Relaxed structures: YPb2SbO6

In YPb2SbO6, every Sb atom was replaced by Nb or Bi. Each began in the structure of YPb2SbO6, and the atoms and the lattice relaxed within its symmetry.

YPb2SbO6 (C2/m), relaxed in LDA (VASP):
{"group": "C2/m", "cell": {"a": 9.917, "b": 5.774, "c": 5.883, "beta": 124.87}, "sites": [["O", "4i", 0.2346, 0.5, 0.8131], ["O", "8j", 0.0507, 0.2587, 0.3172], ["Pb", "4i", 0.2458, 0, 0.7244], ["Sb", "2d", 0, 0.5, 0.5], ["Y", "2a", 0, 0, 0]]}

YPb2NbO6 (C2/m), unstable to distortion according to a learned potential, relaxed in r2SCAN+rVV10 (our DFT code):
{"group": "C2/m", "cell": {"a": 10.0, "b": 5.836, "c": 5.958, "beta": 125.01}, "sites": [["Nb", "2d", 0, 0.5, 0.5], ["O", "4i", 0.2315, 0.5, 0.8146], ["O", "8j", 0.0534, 0.2592, 0.3216], ["Pb", "4i", 0.246, 0, 0.7211], ["Y", "2a", 0, 0, 0]]}

YPb2BiO6 (C2/m), unstable to distortion according to a learned potential, relaxed in PBEsol (our DFT code):
{"group": "C2/m", "cell": {"a": 10.209, "b": 5.955, "c": 6.046, "beta": 125.19}, "sites": [["Bi", "2d", 0, 0.5, 0.5], ["O", "4i", 0.2403, 0.5, 0.8297], ["O", "8j", 0.0593, 0.2546, 0.3172], ["Pb", "4i", 0.2477, 0, 0.7184], ["Y", "2a", 0, 0, 0]]}

YPb2BiO6 (C2/m), unstable to distortion according to a learned potential, relaxed in LDA (VASP):
{"group": "C2/m", "cell": {"a": 10.137, "b": 5.898, "c": 6.005, "beta": 125.16}, "sites": [["Bi", "2d", 0, 0.5, 0.5], ["O", "4i", 0.2415, 0.5, 0.8348], ["O", "8j", 0.0621, 0.2535, 0.3189], ["Pb", "4i", 0.2477, 0, 0.7188], ["Y", "2a", 0, 0, 0]]}

YPb2BiO6 (C2/m), unstable to distortion according to a learned potential, relaxed in r2SCAN+rVV10 (our DFT code):
{"group": "C2/m", "cell": {"a": 10.203, "b": 5.948, "c": 6.057, "beta": 125.24}, "sites": [["Bi", "2d", 0, 0.5, 0.5], ["O", "4i", 0.2392, 0.5, 0.8267], ["O", "8j", 0.0588, 0.2551, 0.3182], ["Pb", "4i", 0.2475, 0, 0.7184], ["Y", "2a", 0, 0, 0]]}

YPb2BiO6 (C2/m), held on the lattice of YPb2SbO6, relaxed in r2SCAN (our DFT code):
{"group": "C2/m", "cell": {"a": 10.035, "b": 5.854, "c": 5.953, "beta": 124.88}, "sites": [["Bi", "2d", 0, 0.5, 0.5], ["O", "4i", 0.2393, 0.5, 0.8305], ["O", "8j", 0.059, 0.2545, 0.3179], ["Pb", "4i", 0.2473, 0, 0.7242], ["Y", "2a", 0, 0, 0]]}

YPb2BiO6 (C2/m), held on the lattice of YPb2SbO6, relaxed in PBEsol (our DFT code):
{"group": "C2/m", "cell": {"a": 10.012, "b": 5.838, "c": 5.929, "beta": 124.91}, "sites": [["Bi", "2d", 0, 0.5, 0.5], ["O", "4i", 0.2406, 0.5, 0.8342], ["O", "8j", 0.0593, 0.2537, 0.317], ["Pb", "4i", 0.2474, 0, 0.7254], ["Y", "2a", 0, 0, 0]]}

YPb2BiO6 (C2/m), held on the lattice of YPb2SbO6, relaxed in LDA (VASP):
{"group": "C2/m", "cell": {"a": 9.916, "b": 5.774, "c": 5.883, "beta": 124.86}, "sites": [["Bi", "2d", 0, 0.5, 0.5], ["O", "4i", 0.2418, 0.5, 0.8388], ["O", "8j", 0.0623, 0.2525, 0.3185], ["Pb", "4i", 0.2473, 0, 0.7254], ["Y", "2a", 0, 0, 0]]}

YPb2BiO6 (C2/m), held on the lattice of YPb2SbO6, relaxed in r2SCAN+rVV10 (our DFT code):
{"group": "C2/m", "cell": {"a": 10.008, "b": 5.831, "c": 5.935, "beta": 124.94}, "sites": [["Bi", "2d", 0, 0.5, 0.5], ["O", "4i", 0.2396, 0.5, 0.8315], ["O", "8j", 0.059, 0.2543, 0.318], ["Pb", "4i", 0.2474, 0, 0.7256], ["Y", "2a", 0, 0, 0]]}
